Magnetic moments of Tl2FeGaF7 (Imma)

The starting structure is that of Ag2NiCrF7 (Imma), with Ni replaced by Fe, Cr replaced by Ga, and Ag replaced by Tl.

VASP relaxed the atoms and the lattice in PBE+U, with PBE PAW potentials (F, Fe_pv, Ga_d, Tl_d), a 520 eV cutoff, Gaussian smearing of 0.05 eV, U = 5.3 eV on Fe d and 4×4×4 k-points along the computed cell's own vectors. r2SCAN was run once at that geometry, with no U, from the same starting spins. The spins are collinear and spin–orbit coupling is left out, so no moment has an orbital part. An atom's moment is the part within a sphere round it, so the atoms' moments needn't add up to the cell's. In a test, such moments on V to Ni lay typically 0.2 to 0.4 μB from measured ordered moments. In a test, a search of spin orders like the one below ended with antiparallel spins for three in four known antiferromagnets, and with parallel ones for seven in eight ferromagnets.

Computing times, on virtual CPUs of a shared Intel Xeon server
Method | k-points | Work | Runs | Total CPU time
PBE+U (VASP) | 4×4×4 | 1 cell of 22 atoms, relaxed | 3 | 4.1 h
r2SCAN (VASP) | 4×4×4 | 1 cell of 22 atoms, fixed geometry | 1 | 3.2 h
A total includes any relaxation, mostly from another method's geometry, and further runs for band edges, spin states, other properties or references, whose cells and meshes can differ.

The PBE+U formation energy is against the pure elements, each relaxed by the same method but with no U on Fe. It includes the fitted corrections of Wang et al. (2021) that the Materials Project uses: −0.462 eV for each F and −2.256 eV for each Fe. In a test on known compounds, such values lay typically 0.05 eV per atom from measured enthalpies, and over 0.18 in one case of ten. It doesn't show whether the crystal is stable against other compounds.

The crystal is orthorhombic, Imma (No. 74), with a = 7.767 Å, b = 11.172 Å, c = 8.368 Å. These and the sites are of the conventional cell, and the computed one has 22 atoms.

Element | Site | Position | Spin moment in PBE+U (μB) | Spin moment in r2SCAN (μB)
F | 8h | 0, 0.0867, 0.2979 | 0.03 | 0.05
F | 16j | 0.2003, 0.1291, 0.5932 | 0.01 | 0.02
F | 4e | 0, 3/4, 0.1783 | 0.00 | 0.00
Fe | 4b | 0, 0, 1/2 | 3.78 | 3.69
Ga | 4d | 1/4, 1/4, 3/4 | 0.01 | 0.01
Tl | 4a | 0, 0, 0 | 0.00 | 0.00
Tl | 4c | 1/4, 1/4, 1/4 | 0.00 | 0.00

Net spin moment of the 22-atom cell: PBE+U gives 8.00 μB, r2SCAN gives 8.00 μB
Formation energy: PBE+U gives −2.536 eV/atom
Volume: PBE+U gives 16.50 Å³ per atom

In PBE+U the state given has parallel spins, and a gap at the computed k-points. Its spins started with sizes of 5 μB on Fe. The crystal was first relaxed from a start with parallel spins, and one other pattern of signs was then tried at that geometry. The first state is the one given. The other had antiparallel spins that cancel, and lay within 1 meV per atom of Fe of it, above or below. So small a difference leaves the true order open. The relaxation kept the symmetry of the atoms and their starting spins. Any distortions of under 0.02 Å were then averaged out.